Orthorhombic HfRhPtAu from first principles

HfRhPtAu was built from ScRhPtAu (Pmmm) by replacing Sc by Zr, then replacing Zr by Hf.

Structure relaxed by r2SCAN in our DFT code. Also run on that structure: RPA@r2SCAN (VASP). Relaxed separately: the hybrid HSE06 (our DFT code) and PBEsol (our DFT code).

Computing times, on virtual CPUs of a shared AMD EPYC server
Method | k-points | One run
r2SCAN (our DFT code) | 10×10×10 | 71 s on 1 CPU
r2SCAN (VASP) | 10×10×10 | not given
PBEsol (our DFT code) | 10×10×10 | 34 s on 1 CPU
r2SCAN+SOC (our DFT code) | 10×10×10 | 78 s on 2 CPUs
MS-B86bl (VASP) | 10×10×10 | not given
HSE06 (our DFT code) | 8×8×8 | 55 s on 4 CPUs
RPA@r2SCAN (VASP) | n/a | not given
PBEsol+DMFT (w2dynamics) | 10×10×10 | not given
One run is the wall time to compute the 4-atom cell from scratch, at fixed geometry with those k-points, plus any analysis of its bands, orbitals and charges, which differs between methods. The RPA's time for a cell covers about twenty starts of its program, on the primitive cell and several k-meshes, which count as one run. DMFT's k-points and times are for primitive cells, which can have fewer atoms, and one run covers its bands and all the iterations of its loop.

The RPA's numerical error is about 5 meV per atom in a crystal with a clear gap and 15 in one without, or at times three times that, so it doesn't resolve smaller differences. HSE06 tends to make a metal's bands too wide and its moments too large, so a GGA is often nearer to measurement. The density of states is a broadened average over interpolated bands, and can be 20% or more from the value at the Fermi level itself.

Property | Method and value
Formation energy (eV/atom) | r2SCAN gives −0.868, HSE06 gives −0.962, PBEsol gives −0.841, RPA@r2SCAN gives −0.837
Volume per atom (Å³) | r2SCAN gives 16.18, HSE06 gives 16.12, PBEsol gives 15.90
Bulk modulus (GPa) | HSE06 gives 223, PBEsol gives 232
Density of states at E_F (states/eV per atom) | r2SCAN gives 0.09, HSE06 gives 0.07, PBEsol gives 0.09
Shear modulus (GPa) | HSE06 gives 108, PBEsol gives 109
Debye temperature from elasticity (K) | HSE06 gives 329, PBEsol gives 330
Highest phonon at Γ (cm⁻¹) | r2SCAN gives 193, HSE06 gives 194, PBEsol gives 196

It has no band gap in r2SCAN. It has none in HSE06 either. Dynamical mean-field theory (PBEsol+DMFT in w2dynamics; U = 4.5 eV and J = 0.67 eV on Rh d) describes the paramagnet at 600 K. Such results depend on U and J. The paramagnet is a Fermi liquid. It has a mass enhancement of 1.0 and no large unscreened d moment.

At 0 K, r2SCAN finds no imaginary vibration at the zone centre.

The crystal is orthorhombic (Pmmm). Its primitive cell in POSCAR format:
HfRhPtAu
1.0
3.8339 0 0
0 4.0432 0
0 0 4.1748
Hf Rh Pt Au
1 1 1 1
Direct
0 0 0
0.5 0.5 0
0.5 0 0.5
0 0.5 0.5